Relaxed structures: ZnCd3S4

The Cd and Zn atoms of ZnCd3S4 were arranged in different patterns on the sites that they share. All patterns used one cell of 16 atoms with 8 of these sites, and the atoms and the lattice relaxed.

ZnCd3S4 (Amm2), Imm2 order, relaxed in PBE (VASP):
{"group": "Amm2", "cell": {"a": 4.097, "b": 8.221, "c": 11.652}, "sites": [["Cd", "2b", 0.5, 0, 0.0015], ["Cd", "4d", 0, 0.2473, 0.25], ["S", "2a", 0, 0, 0.3872], ["S", "2a", 0, 0, 0.8746], ["S", "4e", 0.5, 0.2371, 0.6182], ["Zn", "2b", 0.5, 0, 0.5002]]}
